Relaxed structures: Co7Al9

One point defect at a time was put into Co7Al9: Co-on-Al antisite (next to 8 Al and 6 Co); Co vacancy (site 2 of 3); Al-on-Co antisite (site 2 of 3). The perfect cell has 32 atoms. Its lattice was held, and the atoms relaxed.

A neutral Co-on-Al antisite (next to 8 Al and 6 Co) in Co7Al9 (Pm-3m), 32-atom cell, spin-polarized, relaxed in PBEsol (GPAW):
{"group": "Fm-3m", "cell": {"a": 11.48}, "sites": [["Al", "4b", 0, 0, 0.5], ["Al", "32f", 0.1237, 0.1237, 0.1237], ["Al", "32f", 0.1297, 0.1297, 0.3703], ["Co", "4a", 0, 0, 0], ["Co", "8c", 0.25, 0.25, 0.25], ["Co", "24d", 0, 0.25, 0.25], ["Co", "24e", 0, 0, 0.2534]]}

A neutral Co vacancy (site 2 of 3) in Co7Al9 (Pm-3m), 32-atom cell, spin-polarized, relaxed in PBEsol (GPAW):
{"group": "I4/mmm", "cell": {"a": 8.117, "c": 11.48}, "sites": [["Al", "4e", 0, 0, 0.2431], ["Al", "16n", 0, 0.2527, 0.3809], ["Al", "16n", 0, 0.2611, 0.1206], ["Co", "2a", 0, 0, 0], ["Co", "4c", 0, 0.5, 0], ["Co", "4d", 0, 0.5, 0.25], ["Co", "8f", 0.25, 0.25, 0.25], ["Co", "8h", 0.2468, 0.2468, 0]]}

A neutral Al-on-Co antisite (site 2 of 3) in Co7Al9 (Pm-3m), 32-atom cell, spin-polarized, relaxed in PBEsol (GPAW):
{"group": "I4/mmm", "cell": {"a": 8.117, "c": 11.48}, "sites": [["Al", "2b", 0, 0, 0.5], ["Al", "4e", 0, 0, 0.2481], ["Al", "16n", 0, 0.2571, 0.1195], ["Al", "16n", 0, 0.2662, 0.3735], ["Co", "2a", 0, 0, 0], ["Co", "4c", 0, 0.5, 0], ["Co", "4d", 0, 0.5, 0.25], ["Co", "8f", 0.25, 0.25, 0.25], ["Co", "8h", 0.2458, 0.2458, 0.5]]}
